Relaxed structures: ZrTi2VN4

One point defect at a time was put into ZrTi2VN4: Ti vacancy (site 2 of 2); V vacancy. The perfect cell has 32 atoms. Its lattice was held, and the atoms relaxed.

ZrTi2VN4 (F222), spin-polarized, relaxed in r2SCAN:
{"group": "F222", "cell": {"a": 6.119, "b": 6.158, "c": 8.645}, "sites": [["N", "8g", 0, 0, 0.2565], ["N", "8h", 0.25, 0.25, 0.5004], ["Ti", "4b", 0, 0, 0.5], ["Ti", "4d", 0.25, 0.25, 0.75], ["V", "4c", 0.25, 0.25, 0.25], ["Zr", "4a", 0, 0, 0]]}

ZrTi2VN4 (F222), spin-polarized, relaxed in r2SCAN+rVV10:
{"group": "F222", "cell": {"a": 6.107, "b": 6.146, "c": 8.628}, "sites": [["N", "8g", 0, 0, 0.2566], ["N", "8h", 0.25, 0.25, 0.5003], ["Ti", "4b", 0, 0, 0.5], ["Ti", "4d", 0.25, 0.25, 0.75], ["V", "4c", 0.25, 0.25, 0.25], ["Zr", "4a", 0, 0, 0]]}

A neutral Ti vacancy (site 2 of 2) in ZrTi2VN4 (F222), 32-atom cell, spin-polarized, relaxed in r2SCAN:
{"group": "I222", "cell": {"a": 6.119, "b": 8.645, "c": 12.317}, "sites": [["N", "4g", 0, 0.2509, 0], ["N", "4h", 0, 0.2534, 0.5], ["N", "8k", 0.0033, 0.254, 0.7488], ["N", "8k", 0.2332, 0.4902, 0.136], ["N", "8k", 0.249, 0.0048, 0.1229], ["Ti", "2a", 0, 0, 0], ["Ti", "4j", 0, 0.5, 0.258], ["Ti", "8k", 0.2465, 0.2414, 0.6212], ["V", "2b", 0, 0.5, 0.5], ["V", "2d", 0, 0.5, 0], ["V", "4i", 0, 0, 0.2487], ["Zr", "8k", 0.2448, 0.2395, 0.3774]]}

A neutral Ti vacancy (site 2 of 2) in ZrTi2VN4 (F222), 32-atom cell, spin-polarized, relaxed in PBEsol:
{"group": "I222", "cell": {"a": 6.07, "b": 8.525, "c": 12.173}, "sites": [["N", "4g", 0, 0.251, 0], ["N", "4h", 0, 0.2556, 0.5], ["N", "8k", 0.0023, 0.2516, 0.7495], ["N", "8k", 0.237, 0.4905, 0.1328], ["N", "8k", 0.2478, 0.0055, 0.1229], ["Ti", "2a", 0, 0, 0], ["Ti", "4j", 0, 0.5, 0.2575], ["Ti", "8k", 0.246, 0.2441, 0.6223], ["V", "2b", 0, 0.5, 0.5], ["V", "2d", 0, 0.5, 0], ["V", "4i", 0, 0, 0.2515], ["Zr", "8k", 0.2457, 0.2414, 0.3771]]}

A neutral Ti vacancy (site 2 of 2) in ZrTi2VN4 (F222), 32-atom cell, spin-polarized, relaxed in r2SCAN+rVV10:
{"group": "I222", "cell": {"a": 6.107, "b": 8.628, "c": 12.291}, "sites": [["N", "4g", 0, 0.2507, 0], ["N", "4h", 0, 0.2534, 0.5], ["N", "8k", 0.0031, 0.2538, 0.7489], ["N", "8k", 0.2336, 0.4902, 0.1357], ["N", "8k", 0.2489, 0.0049, 0.1229], ["Ti", "2a", 0, 0, 0], ["Ti", "4j", 0, 0.5, 0.258], ["Ti", "8k", 0.2465, 0.2416, 0.6213], ["V", "2b", 0, 0.5, 0.5], ["V", "2d", 0, 0.5, 0], ["V", "4i", 0, 0, 0.249], ["Zr", "8k", 0.2448, 0.2395, 0.3774]]}

A neutral V vacancy in ZrTi2VN4 (F222), 32-atom cell, spin-polarized, relaxed in r2SCAN:
{"group": "I222", "cell": {"a": 6.119, "b": 8.645, "c": 12.317}, "sites": [["N", "4g", 0, 0.2359, 0], ["N", "4h", 0, 0.2467, 0.5], ["N", "8k", 0.0019, 0.2531, 0.2503], ["N", "8k", 0.241, 0.0082, 0.6313], ["N", "8k", 0.2484, 0.4947, 0.623], ["Ti", "2a", 0, 0, 0], ["Ti", "2c", 0, 0, 0.5], ["Ti", "4j", 0, 0.5, 0.2484], ["Ti", "8k", 0.2495, 0.2421, 0.6248], ["V", "2b", 0, 0.5, 0.5], ["V", "4i", 0, 0, 0.2431], ["Zr", "8k", 0.2465, 0.2584, 0.8768]]}

A neutral V vacancy in ZrTi2VN4 (F222), 32-atom cell, spin-polarized, relaxed in PBEsol:
{"group": "I222", "cell": {"a": 6.07, "b": 8.525, "c": 12.173}, "sites": [["N", "4g", 0, 0.2392, 0], ["N", "4h", 0, 0.2486, 0.5], ["N", "8k", 0.0017, 0.2509, 0.2501], ["N", "8k", 0.2374, 0.0084, 0.6323], ["N", "8k", 0.2472, 0.4942, 0.6227], ["Ti", "2a", 0, 0, 0], ["Ti", "2c", 0, 0, 0.5], ["Ti", "4j", 0, 0.5, 0.2485], ["Ti", "8k", 0.2488, 0.2548, 0.1254], ["V", "2b", 0, 0.5, 0.5], ["V", "4i", 0, 0, 0.242], ["Zr", "8k", 0.2469, 0.2567, 0.8764]]}

A neutral V vacancy in ZrTi2VN4 (F222), 32-atom cell, spin-polarized, relaxed in r2SCAN+rVV10:
{"group": "I222", "cell": {"a": 6.107, "b": 8.628, "c": 12.291}, "sites": [["N", "4g", 0, 0.2361, 0], ["N", "4h", 0, 0.247, 0.5], ["N", "8k", 0.0018, 0.2528, 0.2503], ["N", "8k", 0.2411, 0.0082, 0.6311], ["N", "8k", 0.2484, 0.4946, 0.623], ["Ti", "2a", 0, 0, 0], ["Ti", "2c", 0, 0, 0.5], ["Ti", "4j", 0, 0.5, 0.2482], ["Ti", "8k", 0.2496, 0.2424, 0.6248], ["V", "2b", 0, 0.5, 0.5], ["V", "4i", 0, 0, 0.2431], ["Zr", "8k", 0.2466, 0.2583, 0.8767]]}
